Relaxed structures: Ti4Ni2O

In Ti4Ni2O, one O atom in 4 was replaced by N, F or S. All runs used one cell of 28 atoms, in which the atoms and the lattice relaxed.

Ti4Ni2O (Fd-3m), spin-polarized, relaxed in r2SCAN:
{"group": "Fd-3m", "origin": 2, "cell": {"a": 11.282}, "sites": [["Ni", "32e", 0.0427, 0.0427, 0.2073], ["O", "16d", 0, 0, 0.5], ["Ti", "16c", 0, 0, 0], ["Ti", "48f", 0.0582, 0.375, 0.875]]}

Ti4Ni2O (Fd-3m), spin-polarized, relaxed in HSE06:
{"group": "Fd-3m", "origin": 2, "cell": {"a": 11.271}, "sites": [["Ni", "32e", 0.0432, 0.0432, 0.2068], ["O", "16d", 0, 0, 0.5], ["Ti", "16c", 0, 0, 0], ["Ti", "48f", 0.0579, 0.375, 0.875]]}

N substituting for O in Ti4Ni2O (Fd-3m), 1 in 4, spin-polarized, relaxed in r2SCAN:
{"group": "R-3m", "cell": {"a": 7.978, "c": 19.535}, "sites": [["N", "3a", 0, 0, 0], ["Ni", "6c", 0, 0, 0.2928], ["Ni", "18h", 0.1096, 0.2193, 0.5974], ["O", "9d", 0, 0.5, 0.5], ["Ti", "3b", 0, 0, 0.5], ["Ti", "9e", 0, 0.5, 0], ["Ti", "18h", 0.0898, 0.5449, 0.8526], ["Ti", "18h", 0.0928, 0.5464, 0.6031]]}

N substituting for O in Ti4Ni2O (Fd-3m), 1 in 4, spin-polarized, relaxed in PBEsol:
{"group": "R-3m", "cell": {"a": 7.906, "c": 19.375}, "sites": [["N", "3b", 0, 0, 0.5], ["Ni", "6c", 0, 0, 0.2105], ["Ni", "18h", 0.1025, 0.5513, 0.7626], ["O", "9e", 0, 0.5, 0], ["Ti", "3a", 0, 0, 0], ["Ti", "9d", 0, 0.5, 0.5], ["Ti", "18h", 0.0896, 0.5448, 0.3529], ["Ti", "18h", 0.0919, 0.546, 0.1033]]}

N substituting for O in Ti4Ni2O (Fd-3m), 1 in 4, spin-polarized, relaxed in HSE06:
{"group": "R-3m", "cell": {"a": 7.962, "c": 19.538}, "sites": [["N", "3b", 0, 0, 0.5], ["Ni", "6c", 0, 0, 0.2064], ["Ni", "18h", 0.1097, 0.2193, 0.098], ["O", "9e", 0, 0.5, 0], ["Ti", "3a", 0, 0, 0], ["Ti", "9d", 0, 0.5, 0.5], ["Ti", "18h", 0.0895, 0.5448, 0.3534], ["Ti", "18h", 0.0951, 0.5475, 0.1024]]}

F substituting for O in Ti4Ni2O (Fd-3m), 1 in 4, spin-polarized, relaxed in r2SCAN:
{"group": "R-3m", "cell": {"a": 8.0, "c": 19.649}, "sites": [["F", "3b", 0, 0, 0.5], ["Ni", "6c", 0, 0, 0.2073], ["Ni", "18h", 0.1095, 0.2191, 0.0981], ["O", "9e", 0, 0.5, 0], ["Ti", "3a", 0, 0, 0], ["Ti", "9d", 0, 0.5, 0.5], ["Ti", "18h", 0.077, 0.5385, 0.1013], ["Ti", "18h", 0.0879, 0.544, 0.3525]]}

F substituting for O in Ti4Ni2O (Fd-3m), 1 in 4, spin-polarized, relaxed in PBEsol:
{"group": "R-3m", "cell": {"a": 7.92, "c": 19.5}, "sites": [["F", "3b", 0, 0, 0.5], ["Ni", "6c", 0, 0, 0.2108], ["Ni", "18h", 0.1018, 0.5509, 0.7634], ["O", "9e", 0, 0.5, 0], ["Ti", "3a", 0, 0, 0], ["Ti", "9d", 0, 0.5, 0.5], ["Ti", "18h", 0.0779, 0.539, 0.1011], ["Ti", "18h", 0.0904, 0.5452, 0.3518]]}

F substituting for O in Ti4Ni2O (Fd-3m), 1 in 4, spin-polarized, relaxed in HSE06:
{"group": "R-3m", "cell": {"a": 7.992, "c": 19.633}, "sites": [["F", "3b", 0, 0, 0.5], ["Ni", "6c", 0, 0, 0.207], ["Ni", "18h", 0.1089, 0.2177, 0.0981], ["O", "9e", 0, 0.5, 0], ["Ti", "3a", 0, 0, 0], ["Ti", "9d", 0, 0.5, 0.5], ["Ti", "18h", 0.077, 0.5385, 0.101], ["Ti", "18h", 0.0888, 0.5444, 0.3522]]}

S substituting for O in Ti4Ni2O (Fd-3m), 1 in 4, spin-polarized, relaxed in r2SCAN:
{"group": "R-3m", "cell": {"a": 8.054, "c": 19.89}, "sites": [["Ni", "6c", 0, 0, 0.208], ["Ni", "18h", 0.1078, 0.2155, 0.0971], ["O", "9e", 0, 0.5, 0], ["S", "3b", 0, 0, 0.5], ["Ti", "3a", 0, 0, 0], ["Ti", "9d", 0, 0.5, 0.5], ["Ti", "18h", 0.0686, 0.5343, 0.0994], ["Ti", "18h", 0.0877, 0.5438, 0.3509]]}

S substituting for O in Ti4Ni2O (Fd-3m), 1 in 4, spin-polarized, relaxed in PBEsol:
{"group": "R-3m", "cell": {"a": 7.955, "c": 19.83}, "sites": [["Ni", "6c", 0, 0, 0.2115], ["Ni", "18h", 0.1062, 0.5531, 0.7623], ["O", "9e", 0, 0.5, 0], ["S", "3b", 0, 0, 0.5], ["Ti", "3a", 0, 0, 0], ["Ti", "9d", 0, 0.5, 0.5], ["Ti", "18h", 0.0685, 0.5342, 0.0996], ["Ti", "18h", 0.0903, 0.5451, 0.3504]]}

S substituting for O in Ti4Ni2O (Fd-3m), 1 in 4, spin-polarized, relaxed in HSE06 (doubtful):
{"group": "R-3m", "cell": {"a": 8.058, "c": 19.869}, "sites": [["Ni", "6c", 0, 0, 0.2071], ["Ni", "18h", 0.1073, 0.2146, 0.0975], ["O", "9e", 0, 0.5, 0], ["S", "3b", 0, 0, 0.5], ["Ti", "3a", 0, 0, 0], ["Ti", "9d", 0, 0.5, 0.5], ["Ti", "18h", 0.0697, 0.5348, 0.0988], ["Ti", "18h", 0.0883, 0.5442, 0.3507]]}
